Relaxed structures: CrSi2

The crystal structure of CrSi2 was changed from P6422 to MoSi2 type, AlB2 type or fluorite. The composition was held, and the atoms and the lattice relaxed within each structure's symmetry.

CrSi2 (P6422), relaxed in WC (GPAW):
{"group": "P6_422", "cell": {"a": 4.383, "c": 6.331}, "sites": [["Cr", "3c", 0, 0.5, "1/3"], ["Si", "6i", 0.1664, 0.3328, 0]]}

CrSi2 (P6422), relaxed in r2SCAN+rVV10 (VASP):
{"group": "P6_422", "cell": {"a": 4.361, "c": 6.309}, "sites": [["Cr", "3c", 0, 0.5, "1/3"], ["Si", "6i", 0.1661, 0.3323, 0]]}

CrSi2 (P6422), relaxed in PW91 (SIESTA):
{"group": "P6_422", "cell": {"a": 4.425, "c": 6.378}, "sites": [["Cr", "3c", 0, 0.5, "1/3"], ["Si", "6i", 0.166, 0.3321, 0]]}

CrSi2 (I4/mmm), relaxed in r2SCAN+rVV10 (VASP):
{"group": "I4/mmm", "cell": {"a": 3.05, "c": 7.465}, "sites": [["Cr", "2a", 0, 0, 0], ["Si", "4e", 0, 0, 0.3373]]}

CrSi2 (Fm-3m), spin-polarized, unstable to distortion according to a learned potential, relaxed in WC (GPAW):
{"group": "Fm-3m", "cell": {"a": 5.61}, "sites": [["Cr", "4a", 0, 0, 0], ["Si", "8c", 0.25, 0.25, 0.25]]}

CrSi2 (Fm-3m), spin-polarized, unstable to distortion according to a learned potential, relaxed in r2SCAN+rVV10 (VASP):
{"group": "Fm-3m", "cell": {"a": 5.677}, "sites": [["Cr", "4a", 0, 0, 0], ["Si", "8c", 0.25, 0.25, 0.25]]}

CrSi2 (Fm-3m), spin-polarized, unstable to distortion according to a learned potential, relaxed in PW91 (SIESTA):
{"group": "Fm-3m", "cell": {"a": 5.732}, "sites": [["Cr", "4a", 0, 0, 0], ["Si", "8c", 0.25, 0.25, 0.25]]}
